Relaxed structures: Mg2CdZnO4

In Mg2CdZnO4, every Cd atom was replaced by Cu, Ge or Hg. Each began in the structure of Mg2CdZnO4, and the atoms and the lattice relaxed within its symmetry.

Mg2GeZnO4 (P4mm), held on the lattice of Mg2CdZnO4, relaxed in PBE (VASP):
{"group": "P4mm", "cell": {"a": 3.129, "c": 9.015}, "sites": [["Ge", "1b", 0.5, 0.5, 0.7345], ["Mg", "1a", 0, 0, 0.4865], ["Mg", "1b", 0.5, 0.5, 0.2583], ["O", "1a", 0, 0, 0.2624], ["O", "1a", 0, 0, 0.7073], ["O", "1b", 0.5, 0.5, 0.0337], ["O", "1b", 0.5, 0.5, 0.489], ["Zn", "1a", 0, 0, 0.0284]]}
